Relaxed structures: IrCo2

The amount of Ni in IrCo2 was varied, by putting it in place of one Co atom (site 4 of 4) in cells of 36 and 12 atoms. In each cell the atoms and the lattice relaxed.

IrCo2 (P-3m1), spin-polarized, not the ground state, relaxed in r2SCAN:
{"group": "P-3m1", "cell": {"a": 2.623, "c": 24.65}, "sites": [["Co", "2d", "1/3", "2/3", 0.1321], ["Co", "2d", "1/3", "2/3", 0.3042], ["Co", "2d", "1/3", "2/3", 0.4616], ["Co", "2d", "1/3", "2/3", 0.619], ["Ir", "2d", "1/3", "2/3", 0.7828], ["Ir", "2d", "1/3", "2/3", 0.9532]]}

IrCo2 (P-3m1), spin-polarized, not the ground state, relaxed in PBEsol:
{"group": "P-3m1", "cell": {"a": 2.606, "c": 24.363}, "sites": [["Co", "2d", "1/3", "2/3", 0.132], ["Co", "2d", "1/3", "2/3", 0.3036], ["Co", "2d", "1/3", "2/3", 0.4607], ["Co", "2d", "1/3", "2/3", 0.6182], ["Ir", "2d", "1/3", "2/3", 0.7824], ["Ir", "2d", "1/3", "2/3", 0.953]]}

IrCo2 (P-3m1), spin-polarized, not the ground state, relaxed in HISS:
{"group": "P-3m1", "cell": {"a": 2.704, "c": 24.972}, "sites": [["Co", "2d", "1/3", "2/3", 0.1301], ["Co", "2d", "1/3", "2/3", 0.2998], ["Co", "2d", "1/3", "2/3", 0.4613], ["Co", "2d", "1/3", "2/3", 0.6219], ["Ir", "2d", "1/3", "2/3", 0.785], ["Ir", "2d", "1/3", "2/3", 0.9565]]}

IrCo2 (P-3m1), spin-polarized, not the ground state, relaxed in HSE06:
{"group": "P-3m1", "cell": {"a": 2.69, "c": 24.958}, "sites": [["Co", "2d", "1/3", "2/3", 0.131], ["Co", "2d", "1/3", "2/3", 0.3007], ["Co", "2d", "1/3", "2/3", 0.4617], ["Co", "2d", "1/3", "2/3", 0.6221], ["Ir", "2d", "1/3", "2/3", 0.7846], ["Ir", "2d", "1/3", "2/3", 0.9561]]}

Ni substituting for Co (site 4 of 4) in IrCo2 (P-3m1), 4.17% Ni, spin-polarized, not the ground state, relaxed in r2SCAN:
{"group": "P31m", "cell": {"a": 4.55, "c": 24.585}, "sites": [["Co", "1a", 0, 0, 0.3802], ["Co", "1a", 0, 0, 0.6952], ["Co", "1a", 0, 0, 0.8679], ["Co", "2b", "1/3", "2/3", 0.3823], ["Co", "2b", "1/3", "2/3", 0.5381], ["Co", "2b", "1/3", "2/3", 0.6956], ["Co", "2b", "1/3", "2/3", 0.8679], ["Co", "3c", 0, 0.6622, 0.6186], ["Co", "3c", 0, 0.6652, 0.3044], ["Co", "3c", 0, 0.6669, 0.1321], ["Co", "3c", 0, 0.6686, 0.4613], ["Ir", "1a", 0, 0, 0.0468], ["Ir", "1a", 0, 0, 0.2175], ["Ir", "2b", "1/3", "2/3", 0.0467], ["Ir", "2b", "1/3", "2/3", 0.2172], ["Ir", "3c", 0, 0.6666, 0.7827], ["Ir", "3c", 0, 0.6667, 0.9532], ["Ni", "1a", 0, 0, 0.5401]]}

Ni substituting for Co (site 4 of 4) in IrCo2 (P-3m1), 4.17% Ni, spin-polarized, not the ground state, relaxed in PBEsol:
{"group": "P31m", "cell": {"a": 4.519, "c": 24.308}, "sites": [["Co", "1a", 0, 0, 0.3815], ["Co", "1a", 0, 0, 0.6968], ["Co", "1a", 0, 0, 0.8683], ["Co", "2b", "1/3", "2/3", 0.382], ["Co", "2b", "1/3", "2/3", 0.5393], ["Co", "2b", "1/3", "2/3", 0.6963], ["Co", "2b", "1/3", "2/3", 0.8682], ["Co", "3c", 0, 0.6654, 0.6183], ["Co", "3c", 0, 0.6659, 0.4606], ["Co", "3c", 0, 0.6666, 0.1318], ["Co", "3c", 0, 0.6666, 0.3033], ["Ir", "1a", 0, 0, 0.0469], ["Ir", "1a", 0, 0, 0.2173], ["Ir", "2b", "1/3", "2/3", 0.0469], ["Ir", "2b", "1/3", "2/3", 0.2175], ["Ir", "3c", 0, 0.6666, 0.7826], ["Ir", "3c", 0, 0.6667, 0.9531], ["Ni", "1a", 0, 0, 0.5395]]}

Ni substituting for Co (site 4 of 4) in IrCo2 (P-3m1), 12.5% Ni, spin-polarized, not the ground state, relaxed in r2SCAN:
12
Lattice="2.6242 0 0 -1.3121 2.2726 0 0 0 24.62" pbc="T T T"
Ir 1.312 0.758 1.151
Co 0 1.515 3.251
Ir 1.312 0.758 5.347
Co 0 1.515 7.498
Co 1.312 0.758 9.385
Ni 0 1.515 11.349
Co 1.312 0.758 13.302
Co 0 1.515 15.212
Co 1.312 0.758 17.13
Ir 0 1.515 19.268
Co 1.312 0.758 21.362
Ir 0 1.515 23.466

Ni substituting for Co (site 4 of 4) in IrCo2 (P-3m1), 12.5% Ni, spin-polarized, not the ground state, relaxed in PBEsol:
12
Lattice="2.6077 0 0 -1.3039 2.2584 0 0 0 24.346" pbc="T T T"
Ir 1.304 0.753 1.144
Co 0 1.506 3.214
Ir 1.304 0.753 5.297
Co 0 1.506 7.401
Co 1.304 0.753 9.287
Ni 0 1.506 11.217
Co 1.304 0.753 13.143
Co 0 1.506 15.042
Co 1.304 0.753 16.957
Ir 0 1.506 19.046
Co 1.304 0.753 21.128
Ir 0 1.506 23.2

Ni substituting for Co (site 4 of 4) in IrCo2 (P-3m1), 12.5% Ni, spin-polarized, not the ground state, relaxed in HISS:
12
Lattice="2.7047 0 0 -1.3523 2.3423 0 0 0 24.9709" pbc="T T T"
Ir 1.352 0.781 1.095
Co 0 1.562 3.259
Ir 1.352 0.781 5.382
Co 0 1.562 7.494
Co 1.352 0.781 9.455
Ni 0 1.562 11.469
Co 1.352 0.781 13.482
Co 0 1.562 15.431
Co 1.352 0.781 17.474
Ir 0 1.562 19.636
Co 1.352 0.781 21.754
Ir 0 1.562 23.895

Ni substituting for Co (site 4 of 4) in IrCo2 (P-3m1), 12.5% Ni, spin-polarized, not the ground state, relaxed in HSE06 (doubtful: the cells may be in different spin or electronic states, so their differences needn't come from the stated change):
12
Lattice="2.6772 0 0 -1.3386 2.3185 0 0 0 24.9811" pbc="T T T"
Ir 1.339 0.773 1.112
Co 0 1.546 3.293
Ir 1.339 0.773 5.411
Co 0 1.546 7.547
Co 1.339 0.773 9.477
Ni 0 1.546 11.487
Co 1.339 0.773 13.48
Co 0 1.546 15.415
Co 1.339 0.773 17.416
Ir 0 1.546 19.637
Co 1.339 0.773 21.723
Ir 0 1.546 23.889
